Relaxed structures: CrNi6Sb

A uniaxial stress strained CrNi6Sb along [110]. Positive strain is tensile. Indices refer to the conventional cell of the ordered crystal (P4/mmm). The atoms and the rest of the lattice relaxed, so that the only stress is the imposed one.

CrNi6Sb (P4/mmm), -1.6% uniaxial strain along [110], spin-polarized, relaxed in PBEsol (VASP):
{"group": "Cmmm", "cell": {"a": 5.01, "b": 5.098, "c": 7.203}, "sites": [["Cr", "2a", 0, 0, 0], ["Ni", "2b", 0, 0.5, 0], ["Ni", "2c", 0, 0.5, 0.5], ["Ni", "8m", 0.25, 0.25, 0.2345], ["Sb", "2d", 0, 0, 0.5]]}

CrNi6Sb (P4/mmm), -0.8% uniaxial strain along [110], spin-polarized, relaxed in PBEsol (VASP):
{"group": "Cmmm", "cell": {"a": 5.051, "b": 5.095, "c": 7.173}, "sites": [["Cr", "2a", 0, 0, 0], ["Ni", "2b", 0, 0.5, 0], ["Ni", "2c", 0, 0.5, 0.5], ["Ni", "8m", 0.25, 0.25, 0.2345], ["Sb", "2d", 0, 0, 0.5]]}

CrNi6Sb (P4/mmm), +0.8% uniaxial strain along [110], spin-polarized, relaxed in PBEsol (VASP):
{"group": "Cmmm", "cell": {"a": 5.088, "b": 5.132, "c": 7.112}, "sites": [["Cr", "2a", 0, 0, 0], ["Ni", "2b", 0, 0.5, 0], ["Ni", "2c", 0, 0.5, 0.5], ["Ni", "8m", 0.25, 0.25, 0.2345], ["Sb", "2d", 0, 0, 0.5]]}

CrNi6Sb (P4/mmm), +1.6% uniaxial strain along [110], spin-polarized, relaxed in PBEsol (VASP):
{"group": "Cmmm", "cell": {"a": 5.086, "b": 5.173, "c": 7.08}, "sites": [["Cr", "2a", 0, 0, 0], ["Ni", "2b", 0, 0.5, 0], ["Ni", "2c", 0, 0.5, 0.5], ["Ni", "8m", 0.25, 0.25, 0.2345], ["Sb", "2d", 0, 0, 0.5]]}

CrNi6Sb (P4/mmm), +1.6% uniaxial strain along [110], other dimensions held, spin-polarized, relaxed in PBEsol (VASP):
{"group": "Cmmm", "cell": {"a": 5.091, "b": 5.173, "c": 7.143}, "sites": [["Cr", "2a", 0, 0, 0], ["Ni", "2b", 0, 0.5, 0], ["Ni", "2c", 0, 0.5, 0.5], ["Ni", "8m", 0.25, 0.25, 0.2344], ["Sb", "2d", 0, 0, 0.5]]}
